Crystal record: Ba5SrMn6O18 (P-6m2)

The starting structure is that of BaMnO3 (P-6m2), with the Ba on one of its sites replaced by Sr.

Method
VASP relaxed the atoms and the lattice in PBE+U, with PBE PAW potentials (O, Mn_pv, Sr_sv, Ba_sv_GW), a 520 eV cutoff, Gaussian smearing of 0.05 eV, U = 3.9 eV on Mn d and 5×5×2 k-points along the computed cell's own vectors. r2SCAN was run once at that geometry, with no U, from the same starting spins. The spins are collinear and spin–orbit coupling is left out, so no moment has an orbital part. An atom's moment is the part within a sphere round it, so the atoms' moments needn't add up to the cell's. In a test, such moments on V to Ni lay typically 0.2 to 0.4 μB from measured ordered moments. In a test, a search of spin orders like the one below ended with antiparallel spins for three in four known antiferromagnets, and with parallel ones for seven in eight ferromagnets.

Computing times, on virtual CPUs of a shared Intel Xeon server
Method | k-points | Work | Runs | Total CPU time
PBE+U (VASP) | 5×5×2 | 1 cell of 30 atoms, relaxed | 6 | 5.1 h
r2SCAN (VASP) | 5×5×2 | 1 cell of 30 atoms, fixed geometry | 1 | 66 min
A total includes any relaxation, mostly from another method's geometry, and further runs for band edges, spin states, other properties or references, whose cells and meshes can differ.

The PBE+U formation energy is against the pure elements, each relaxed by the same method but with no U on Mn. It includes the fitted corrections of Wang et al. (2021) that the Materials Project uses: −0.687 eV for each O and −1.668 eV for each Mn. In a test on known compounds, such values lay typically 0.05 eV per atom from measured enthalpies, and over 0.18 in one case of ten. It doesn't show whether the crystal is stable against other compounds.

Results
Net spin moment of the 30-atom cell: PBE+U gives 0.00 μB, r2SCAN gives 0.00 μB
Formation energy: PBE+U gives −2.493 eV/atom
Volume: PBE+U gives 13.32 Å³ per atom

In PBE+U the state given has antiparallel spins that cancel, and a gap at the computed k-points. Its spins started with sizes of 5 μB on Mn. The crystal was first relaxed from a start with parallel spins, and two other patterns of signs were then tried at that geometry. The lower lay 42 meV per atom of Mn below the first state, so it was relaxed in its turn and is the one given. The first had parallel spins, with a net moment of 18.00 μB for this cell. An order that wasn't tried may lie lower. The relaxation kept the symmetry of the atoms and their starting spins. Any distortions of under 0.02 Å were then averaged out.

Structure
The crystal is hexagonal (P-6m2). Its 30-atom cell in JSON:
{"lattice_angstrom": [[5.6939, 0.0, 0.0], [-2.8469, 4.9311, 0.0], [0.0, 0.0, 14.2277]], "species": ["O", "O", "O", "O", "O", "O", "O", "O", "O", "O", "O", "O", "O", "O", "O", "O", "O", "O", "Mn", "Mn", "Mn", "Mn", "Mn", "Mn", "Sr", "Ba", "Ba", "Ba", "Ba", "Ba"], "fractional": [[0.6248, 0.8124, 0.0], [0.8156, 0.1844, 0.3272], [0.8156, 0.1844, 0.6728], [0.8156, 0.6312, 0.3272], [0.8156, 0.6312, 0.6728], [0.3688, 0.1844, 0.3272], [0.3688, 0.1844, 0.6728], [0.1876, 0.8124, 0.0], [0.9682, 0.4841, 0.5], [0.0006, 0.5003, 0.1647], [0.0006, 0.5003, 0.8353], [0.1876, 0.3752, 0.0], [0.4997, 0.9994, 0.1647], [0.5159, 0.0318, 0.5], [0.4997, 0.9994, 0.8353], [0.5159, 0.4841, 0.5], [0.4997, 0.5003, 0.1647], [0.4997, 0.5003, 0.8353], [0.6667, 0.3333, 0.2364], [0.6667, 0.3333, 0.413], [0.6667, 0.3333, 0.587], [0.6667, 0.3333, 0.7636], [0.3333, 0.6667, 0.9096], [0.3333, 0.6667, 0.0904], [0.0, 0.0, 0.5], [0.0, 0.0, 0.1676], [0.0, 0.0, 0.8324], [0.6667, 0.3333, 0.0], [0.3333, 0.6667, 0.6646], [0.3333, 0.6667, 0.3354]]}

Spin moments in μB, in the same order of atoms:
PBE+U: 0.00 −0.03 0.03 −0.03 0.03 −0.03 0.03 0.00 0.00 0.00 0.00 0.00 0.00 0.00 0.00 0.00 0.00 0.00 3.02 −2.98 2.98 −3.02 3.02 −3.02 0.00 0.00 0.00 0.00 0.00 0.00
r2SCAN: 0.00 −0.04 0.04 −0.04 0.04 −0.04 0.04 0.00 0.00 0.00 0.00 0.00 0.00 0.00 0.00 0.00 0.00 0.00 2.77 −2.76 2.76 −2.77 2.78 −2.78 0.00 0.00 0.00 0.00 0.00 0.00